Relaxed structures: Rb2NaCuF6

In Rb2NaCuF6, one Cu atom in 4 was replaced by Zn or Ag. All runs used one cell of 40 atoms, in which the atoms and the lattice relaxed.

Rb2NaCuF6 (Fm-3m), spin-polarized, relaxed in r2SCAN (VASP):
{"group": "Fm-3m", "cell": {"a": 8.345}, "sites": [["Cu", "4b", 0, 0, 0.5], ["F", "24e", 0, 0, 0.2716], ["Na", "4a", 0, 0, 0], ["Rb", "8c", 0.25, 0.25, 0.25]]}

Zn substituting for Cu in Rb2NaCuF6 (Fm-3m), 1 in 4, spin-polarized, relaxed in r2SCAN (VASP):
{"group": "Pm-3m", "cell": {"a": 8.363}, "sites": [["Cu", "3d", 0, 0, 0.5], ["F", "6e", 0, 0, 0.2718], ["F", "6f", 0.2669, 0.5, 0.5], ["F", "12h", 0, 0.228, 0.5], ["Na", "1a", 0, 0, 0], ["Na", "3c", 0, 0.5, 0.5], ["Rb", "8g", 0.2497, 0.2497, 0.2497], ["Zn", "1b", 0.5, 0.5, 0.5]]}

Zn substituting for Cu in Rb2NaCuF6 (Fm-3m), 1 in 4, spin-polarized, relaxed in PBEsol (GPAW) (doubtful):
{"group": "Pm-3m", "cell": {"a": 8.402}, "sites": [["Cu", "3d", 0, 0, 0.5], ["F", "6e", 0, 0, 0.2715], ["F", "6f", 0.2655, 0.5, 0.5], ["F", "12h", 0, 0.2273, 0.5], ["Na", "1a", 0, 0, 0], ["Na", "3c", 0, 0.5, 0.5], ["Rb", "8g", 0.2515, 0.2515, 0.2515], ["Zn", "1b", 0.5, 0.5, 0.5]]}

Ag substituting for Cu in Rb2NaCuF6 (Fm-3m), 1 in 4, spin-polarized, relaxed in r2SCAN (VASP):
{"group": "Pm-3m", "cell": {"a": 8.418}, "sites": [["Ag", "1b", 0.5, 0.5, 0.5], ["Cu", "3d", 0, 0, 0.5], ["F", "6e", 0, 0, 0.2724], ["F", "6f", 0.2556, 0.5, 0.5], ["F", "12h", 0, 0.2266, 0.5], ["Na", "1a", 0, 0, 0], ["Na", "3c", 0, 0.5, 0.5], ["Rb", "8g", 0.2482, 0.2482, 0.2482]]}

Ag substituting for Cu in Rb2NaCuF6 (Fm-3m), 1 in 4, spin-polarized, relaxed in PBEsol (GPAW):
{"group": "Pm-3m", "cell": {"a": 8.456}, "sites": [["Ag", "1b", 0.5, 0.5, 0.5], ["Cu", "3d", 0, 0, 0.5], ["F", "6e", 0, 0, 0.2718], ["F", "6f", 0.2567, 0.5, 0.5], ["F", "12h", 0, 0.2273, 0.5], ["Na", "1a", 0, 0, 0], ["Na", "3c", 0, 0.5, 0.5], ["Rb", "8g", 0.2481, 0.2481, 0.2481]]}
